Relaxed structures: SnGe2Si3N8

One point defect at a time was put into SnGe2Si3N8: N vacancy (next to 3 Si and 1 Sn); Si vacancy; Ge-on-Si antisite. The perfect cell has 28 atoms. Its lattice was held, and the atoms relaxed.

SnGe2Si3N8 (R3m), relaxed in r2SCAN:
{"group": "R3m", "cell": {"a": 5.731, "c": 14.149}, "sites": [["Ge", "3a", 0, 0, 0.2515], ["Ge", "3a", 0, 0, 0.8744], ["N", "3a", 0, 0, 0.1143], ["N", "3a", 0, 0, 0.6411], ["N", "9b", 0.0259, 0.513, 0.6322], ["N", "9b", 0.1868, 0.3736, 0.4488], ["Si", "9b", 0.0037, 0.5018, 0.3754], ["Sn", "3a", 0, 0, 0.4995]]}

SnGe2Si3N8 (R3m), relaxed in PBEsol:
{"group": "R3m", "cell": {"a": 5.737, "c": 14.166}, "sites": [["Ge", "3a", 0, 0, 0.2515], ["Ge", "3a", 0, 0, 0.8744], ["N", "3a", 0, 0, 0.1142], ["N", "3a", 0, 0, 0.6412], ["N", "9b", 0.0259, 0.513, 0.6325], ["N", "9b", 0.1868, 0.3736, 0.4486], ["Si", "9b", 0.0031, 0.5016, 0.3753], ["Sn", "3a", 0, 0, 0.4996]]}

A neutral N vacancy (next to 3 Si and 1 Sn) in SnGe2Si3N8 (R3m), 28-atom cell, relaxed in r2SCAN:
27
Lattice="-2.8654 4.963 0 2.8654 4.963 0 2.8654 1.6543 -9.4324" pbc="T T T"
N 2.865 4.963 -9.101
N 1.308 7.373 -8.916
N 4.423 7.373 -8.916
N 2.865 10.07 -8.916
Ge 2.865 8.272 -8.362
Ge 0 6.617 -7.628
Sn 2.865 4.963 -7.053
N 2.865 8.272 -6.345
N 2.865 3.089 -6.23
N 1.243 5.9 -6.23
N 4.488 5.9 -6.23
Si 1.375 2.515 -5.319
Si 0 4.896 -5.319
Si 1.491 7.478 -5.319
N 1.313 4.067 -4.211
N 2.865 6.755 -4.211
N 1.552 9.03 -4.211
Ge 2.865 4.963 -3.542
Ge 0 3.309 -2.864
Sn 0 6.617 -2.721
N 1.302 2.557 -1.642
N 0 4.812 -1.642
N 2.865 4.963 -1.611
N 1.563 7.52 -1.642
Si 0 1.673 -0.625
Si -1.417 4.127 -0.625
Si 1.417 4.127 -0.625

A neutral N vacancy (next to 3 Si and 1 Sn) in SnGe2Si3N8 (R3m), 28-atom cell, relaxed in PBEsol:
27
Lattice="-2.8686 4.9685 0 2.8686 4.9685 0 2.8686 1.6562 -9.4441" pbc="T T T"
N 2.869 4.968 -9.125
N 1.308 7.38 -8.933
N 4.429 7.38 -8.933
N 2.869 10.083 -8.933
Ge 2.869 8.281 -8.374
Ge 0 6.625 -7.636
Sn 2.869 4.968 -7.068
N 2.869 8.281 -6.356
N 2.869 3.092 -6.229
N 1.244 5.907 -6.229
N 4.493 5.907 -6.229
Si 1.373 2.52 -5.33
Si 0 4.898 -5.33
Si 1.495 7.488 -5.33
N 1.312 4.07 -4.217
N 2.869 6.766 -4.217
N 1.556 9.038 -4.217
Ge 2.869 4.968 -3.545
Ge 0 3.312 -2.866
Sn 0 6.625 -2.709
N 1.306 2.558 -1.643
N 0 4.82 -1.643
N 2.869 4.968 -1.611
N 1.563 7.527 -1.643
Si 0 1.671 -0.624
Si -1.422 4.133 -0.624
Si 1.422 4.133 -0.624

A neutral Si vacancy in SnGe2Si3N8 (R3m), 28-atom cell, relaxed in r2SCAN:
27
Lattice="-2.8654 4.963 0 2.8654 4.963 0 2.8654 1.6543 -9.4324" pbc="T T T"
N 2.865 4.972 -9.058
N 1.312 7.373 -8.979
N 4.419 7.373 -8.979
N 2.865 10.041 -8.926
Ge 2.865 8.233 -8.325
Ge 0 6.617 -7.651
Sn 2.865 4.991 -7.046
N 2.865 3.152 -6.369
N 1.298 6.031 -6.396
N 4.433 6.031 -6.396
N 2.865 8.006 -6.439
Si 1.441 2.514 -5.321
Si 1.424 7.477 -5.321
N 0 6.898 -4.305
N 2.865 6.727 -4.228
N 1.413 3.933 -4.136
N 1.453 8.896 -4.136
Ge 2.865 4.95 -3.542
Ge 0 3.315 -2.961
Sn 0 6.617 -2.323
N 1.252 2.567 -1.61
N 0 4.751 -1.649
N 2.865 4.948 -1.615
N 1.614 7.53 -1.61
Si 0 1.663 -0.594
Si -1.419 4.117 -0.594
Si 1.419 4.117 -0.594

A neutral Si vacancy in SnGe2Si3N8 (R3m), 28-atom cell, relaxed in PBEsol:
27
Lattice="-2.8686 4.9685 0 2.8686 4.9685 0 2.8686 1.6562 -9.4441" pbc="T T T"
N 2.869 4.976 -9.069
N 1.313 7.38 -8.992
N 4.424 7.38 -8.992
N 2.869 10.052 -8.942
Ge 2.869 8.24 -8.334
Ge 0 6.621 -7.662
Sn 2.869 4.998 -7.053
N 2.869 3.152 -6.375
N 1.293 6.029 -6.396
N 4.444 6.029 -6.396
N 2.869 8.01 -6.447
Si 1.44 2.517 -5.327
Si 1.429 7.485 -5.327
N 0 6.91 -4.308
N 2.869 6.738 -4.238
N 1.41 3.944 -4.147
N 1.458 8.912 -4.147
Ge 2.869 4.958 -3.548
Ge 0 3.322 -2.966
Sn 0 6.625 -2.328
N 1.253 2.571 -1.611
N 0 4.757 -1.647
N 2.869 4.955 -1.617
N 1.616 7.54 -1.611
Si 0 1.662 -0.594
Si -1.423 4.122 -0.593
Si 1.423 4.122 -0.593

A neutral Ge-on-Si antisite in SnGe2Si3N8 (R3m), 28-atom cell, relaxed in r2SCAN:
28
Lattice="-2.8654 4.963 0 2.8654 4.963 0 2.8654 1.6543 -9.4324" pbc="T T T"
N 2.865 4.965 -9.079
N 1.32 7.385 -8.955
N 4.41 7.385 -8.955
N 2.865 10.055 -8.942
Ge 2.865 8.267 -8.285
Ge 0 6.64 -7.666
Sn 2.865 4.973 -7.085
N 1.287 5.942 -6.39
N 4.443 5.942 -6.39
N 2.865 8.226 -6.353
N 2.865 3.13 -6.35
Si 1.451 2.476 -5.31
Ge 0 4.97 -5.31
Si 1.415 7.439 -5.31
N 0 6.669 -4.34
N 1.351 4.027 -4.188
N 2.865 6.729 -4.225
N 1.514 8.99 -4.188
Ge 2.865 4.95 -3.539
Ge 0 3.287 -2.927
Sn 0 6.618 -2.343
N 1.259 2.575 -1.625
N 0 4.759 -1.638
N 2.865 4.959 -1.61
N 1.606 7.538 -1.625
Si 0 1.671 -0.594
Si -1.418 4.125 -0.595
Si 1.418 4.125 -0.595

A neutral Ge-on-Si antisite in SnGe2Si3N8 (R3m), 28-atom cell, relaxed in PBEsol:
28
Lattice="-2.8686 4.9685 0 2.8686 4.9685 0 2.8686 1.6562 -9.4441" pbc="T T T"
N 2.869 4.97 -9.091
N 1.322 7.393 -8.969
N 4.415 7.393 -8.969
N 2.869 10.066 -8.956
Ge 2.869 8.275 -8.296
Ge 0 6.648 -7.676
Sn 2.869 4.979 -7.094
N 2.869 3.134 -6.356
N 1.289 5.95 -6.397
N 4.448 5.95 -6.397
N 2.869 8.232 -6.361
Si 1.449 2.48 -5.316
Ge 0 4.975 -5.315
Si 1.419 7.449 -5.316
N 0 6.679 -4.345
N 1.353 4.03 -4.194
N 2.869 6.736 -4.234
N 1.515 8.998 -4.194
Ge 2.869 4.956 -3.542
Ge 0 3.29 -2.931
Sn 0 6.626 -2.346
N 1.261 2.577 -1.625
N 0 4.764 -1.638
N 2.869 4.965 -1.611
N 1.608 7.546 -1.625
Si 0 1.67 -0.594
Si -1.421 4.131 -0.595
Si 1.421 4.131 -0.595
